Orthorhombic Co2CTe from first principles

Co2CTe was derived from Co2CSe (Pmn21; itself made from FeP by substitution) by replacing Se by Te.

PBE: plane-wave DFT (VASP), gave the structure
PET-OMat-S: machine-learned potential, relaxed for itself

Computing times, on virtual CPUs of a shared server
Method | k-points | One run
PBE (VASP) | 13×6×7 | not given
MS2 (GPAW) | 13×6×7 | 4.2 min on 8 CPUs
PET-OMat-S | n/a | under 1 s on 1 CPU
One run is the wall time to compute the 8-atom cell from scratch, at fixed geometry with those k-points, plus any analysis of its bands, orbitals and charges, which differs between methods.

The density of states is a broadened average over interpolated bands, and can be 20% or more from the value at the Fermi level itself. The properties listed below are for a state with no moment on Co. The formation energy's elemental references include diamond-cubic C.

data_Co2CTe
_symmetry_space_group_name_H-M 'Pmn21'
_symmetry_Int_Tables_number 31
_cell_length_a 2.927
_cell_length_b 6.86
_cell_length_c 5.379
_cell_angle_alpha 90
_cell_angle_beta 90
_cell_angle_gamma 90
loop_
_atom_site_label
_atom_site_fract_x
_atom_site_fract_y
_atom_site_fract_z
C1 0 0.5717 0.1185
Co1 0 0.5675 0.7709
Co2 0 0.2405 0.6169
Te1 0 0.8743 0.4937

At 0 K, PET-OMat-S finds no imaginary vibration in a supercell of 32 atoms. In PBE it is unstable against its elements.

Method | Formation energy (eV/atom) | Volume per atom (Å³) | Bulk modulus (GPa) | Density of states at E_F (states/eV per atom)
PBE | 0.267 | 13.50 | n/a | 0.64
PET-OMat-S | 0.251 | 13.49 | 138 | n/a

It has no band gap in PBE, and the states at the Fermi level are mainly Co d.